Orthorhombic ErTiFe11 from first principles

The starting structure is Materials Project mp-1225568.

Method
VASP relaxed the atoms and the lattice in PBE, with PBE PAW potentials (Ti_pv, Fe_pv, Er_3), a 520 eV cutoff, Gaussian smearing of 0.1 eV and 6×6×6 k-points along the computed cell's own vectors. The spins are collinear and spin–orbit coupling is left out, so no moment has an orbital part. An atom's moment is the part within a sphere round it, so the atoms' moments needn't add up to the cell's. In a test, such moments on V to Ni lay typically 0.2 to 0.4 μB from measured ordered moments.

Computing times, on virtual CPUs of a shared Intel Xeon server
Method | k-points | Work | Runs | Total CPU time
PBE (VASP) | 6×6×6 | 1 cell of 13 atoms, relaxed | 6 | 48 h
A total includes any relaxation, mostly from another method's geometry, and further runs for band edges, spin states, other properties or references, whose cells and meshes can differ.

The 4f electrons of Er are frozen in the core, as in Er³⁺, so no computed moment includes theirs. By Hund's rules the free ion has 9 μB, from spin and orbit together, and a crystal's field can lower that. The PBE formation energy is against the pure elements, each relaxed by the same method, and has no fitted corrections. In a test on known compounds, such values lay typically 0.05 eV per atom from measured enthalpies, and over 0.18 in one case of ten. It doesn't show whether the crystal is stable against other compounds.

Structure
The crystal is orthorhombic, Imm2 (No. 44), with a = 4.713 Å, b = 8.384 Å, c = 8.489 Å. These and the sites are of the conventional cell, and the computed one has 13 atoms.

Element | Site | Position | Spin moment in PBE, without the 4f electrons of Er (μB)
Ti | 2a | 0, 0, 0.3702 | −0.82
Fe | 2b | 0, 1/2, 0.2676 | 2.19
Fe | 2b | 1/2, 0, 0.2278 | 1.98
Fe | 4d | 0, 0.2872, 0.5003 | 2.27
Fe | 8e | 0.2507, 0.2507, 0.2486 | 1.80
Fe | 2a | 0, 0, 0.6464 | 2.15
Fe | 4d | 0, 0.3550, 0.9996 | 2.47
Er | 2a | 0, 0, 0.9940 | −0.46

Results
Property | Method and value
Net spin moment of the 13-atom cell, without the 4f electrons of Er | PBE gives 21.16 μB
Formation energy | PBE gives −0.087 eV/atom
Volume | PBE gives 12.90 Å³ per atom

In PBE the state given has antiparallel spins that don't cancel, and no gap or one of under 0.1 eV. Its spins started with sizes of 3 μB on Fe. The crystal was first relaxed from a start with parallel spins, and one other pattern of signs was then tried at that geometry. That ended with much the same moments as the first. An order that wasn't tried may lie lower. The relaxation kept the symmetry of the atoms and their starting spins. Any distortions of under 0.02 Å were then averaged out.

Experiment
The measured saturation moment per atom is 0.7538 μB at 5 K (Piquer et al., 2003; on samples of about this composition whose sites are disordered; it includes the orbital moment).